Relaxed structures: Ti2Mg

In Ti2Mg, a fraction x of the Mg atoms was replaced by Cd. Every composition used one cell of 12 atoms with 4 of these sites, and the atoms and the lattice relaxed.

Ti2Mg (C2/m), relaxed in PBEsol (our DFT code):
{"group": "C2/m", "cell": {"a": 3.979, "b": 3.989, "c": 7.211, "beta": 105.96}, "sites": [["Mg", "2a", 0, 0, 0], ["Ti", "4i", 0.1808, 0.5, 0.3609]]}

Ti2Mg (C2/m), relaxed in r2SCAN (our DFT code):
{"group": "C2/m", "cell": {"a": 4.013, "b": 4.017, "c": 7.283, "beta": 105.92}, "sites": [["Mg", "2a", 0, 0, 0], ["Ti", "4i", 0.181, 0.5, 0.361]]}

Ti2Mg (C2/m), relaxed in HSEsol (our DFT code):
{"group": "C2/m", "cell": {"a": 3.979, "b": 3.975, "c": 7.226, "beta": 105.9}, "sites": [["Mg", "2a", 0, 0, 0], ["Ti", "4i", 0.1821, 0.5, 0.3632]]}

Ti8Mg3Cd (C2/m), relaxed in r2SCAN (our DFT code):
{"group": "C2/m", "cell": {"a": 7.963, "b": 8.051, "c": 7.228, "beta": 106.01}, "sites": [["Cd", "2a", 0, 0, 0], ["Mg", "2b", 0, 0.5, 0], ["Mg", "4e", 0.25, 0.25, 0], ["Ti", "4i", 0.1603, 0.5, 0.6405], ["Ti", "4i", 0.1604, 0, 0.6414], ["Ti", "8j", 0.0898, 0.25, 0.3595]]}

Ti8Mg3Cd (C2/m), relaxed in HSE06 (our DFT code):
{"group": "C2/m", "cell": {"a": 8.013, "b": 8.002, "c": 7.23, "beta": 106.17}, "sites": [["Cd", "2a", 0, 0, 0], ["Mg", "2b", 0, 0.5, 0], ["Mg", "4e", 0.25, 0.25, 0], ["Ti", "4i", 0.1597, 0.5, 0.6379], ["Ti", "4i", 0.16, 0, 0.6384], ["Ti", "8j", 0.0902, 0.25, 0.3618]]}

Ti4MgCd (Cmmm), relaxed in PBEsol (our DFT code):
{"group": "Cmmm", "cell": {"a": 3.92, "b": 13.598, "c": 4.007}, "sites": [["Cd", "2a", 0, 0, 0], ["Mg", "2c", 0, 0.5, 0.5], ["Ti", "4i", 0, 0.322, 0], ["Ti", "4j", 0, 0.1787, 0.5]]}

Ti4MgCd (Cmmm), relaxed in r2SCAN (our DFT code):
{"group": "Cmmm", "cell": {"a": 3.951, "b": 13.775, "c": 4.04}, "sites": [["Cd", "2a", 0, 0, 0], ["Mg", "2c", 0, 0.5, 0.5], ["Ti", "4i", 0, 0.3216, 0], ["Ti", "4j", 0, 0.179, 0.5]]}

Ti4MgCd (started in Cmmm), relaxed in MS-B86bl (VASP):
{"group": "P2/m", "cell": {"a": 3.987, "b": 4.054, "c": 7.15, "beta": 106.17}, "sites": [["Cd", "1a", 0, 0, 0], ["Mg", "1e", 0.5, 0.5, 0], ["Ti", "2m", 0.3203, 0, 0.6433], ["Ti", "2n", 0.18, 0.5, 0.3576]]}

Ti4MgCd (started in Cmmm), relaxed in HSE06 (our DFT code):
{"group": "P2/m", "cell": {"a": 3.983, "b": 4.014, "c": 7.167, "beta": 106.08}, "sites": [["Cd", "1a", 0, 0, 0], ["Mg", "1e", 0.5, 0.5, 0], ["Ti", "2m", 0.3193, 0, 0.6398], ["Ti", "2n", 0.1807, 0.5, 0.3606]]}

Ti4MgCd (started in Cmmm), relaxed in HSEsol (our DFT code):
{"group": "P2/m", "cell": {"a": 3.927, "b": 3.989, "c": 7.103, "beta": 106.02}, "sites": [["Cd", "1a", 0, 0, 0], ["Mg", "1e", 0.5, 0.5, 0], ["Ti", "2m", 0.32, 0, 0.6407], ["Ti", "2n", 0.1802, 0.5, 0.36]]}

Ti8MgCd3 (C2/m), relaxed in r2SCAN (our DFT code):
{"group": "C2/m", "cell": {"a": 8.002, "b": 8.039, "c": 7.095, "beta": 106.39}, "sites": [["Cd", "2a", 0, 0, 0], ["Cd", "4e", 0.25, 0.25, 0], ["Mg", "2b", 0, 0.5, 0], ["Ti", "4i", 0.1611, 0.5, 0.6434], ["Ti", "4i", 0.1613, 0, 0.6448], ["Ti", "8j", 0.0888, 0.2499, 0.3556]]}

Ti8MgCd3 (C2/m), relaxed in HSE06 (our DFT code):
{"group": "C2/m", "cell": {"a": 8.03, "b": 8.019, "c": 7.111, "beta": 106.47}, "sites": [["Cd", "2a", 0, 0, 0], ["Cd", "4e", 0.25, 0.25, 0], ["Mg", "2b", 0, 0.5, 0], ["Ti", "4i", 0.1603, 0.5, 0.6404], ["Ti", "4i", 0.1607, 0, 0.6412], ["Ti", "8j", 0.0894, 0.25, 0.359]]}

Ti2Cd (C2/m), relaxed in PBEsol (our DFT code):
{"group": "C2/m", "cell": {"a": 3.984, "b": 4.009, "c": 6.902, "beta": 106.76}, "sites": [["Cd", "2a", 0, 0, 0], ["Ti", "4i", 0.1762, 0.5, 0.3522]]}

Ti2Cd (C2/m), relaxed in r2SCAN (our DFT code):
{"group": "C2/m", "cell": {"a": 4.015, "b": 4.028, "c": 7.028, "beta": 106.59}, "sites": [["Cd", "2a", 0, 0, 0], ["Ti", "4i", 0.1772, 0.5, 0.3539]]}

Ti2Cd (C2/m), relaxed in MS-B86bl (VASP):
{"group": "C2/m", "cell": {"a": 4.048, "b": 4.071, "c": 6.928, "beta": 106.93}, "sites": [["Cd", "2a", 0, 0, 0], ["Ti", "4i", 0.176, 0.5, 0.3512]]}

Ti2Cd (C2/m), relaxed in HSE06 (our DFT code):
{"group": "C2/m", "cell": {"a": 4.03, "b": 4.019, "c": 7.049, "beta": 106.56}, "sites": [["Cd", "2a", 0, 0, 0], ["Ti", "4i", 0.1795, 0.5, 0.3578]]}

Ti2Cd (C2/m), relaxed in HSEsol (our DFT code):
{"group": "C2/m", "cell": {"a": 3.991, "b": 3.971, "c": 6.97, "beta": 106.58}, "sites": [["Cd", "2a", 0, 0, 0], ["Ti", "4i", 0.1788, 0.5, 0.3565]]}
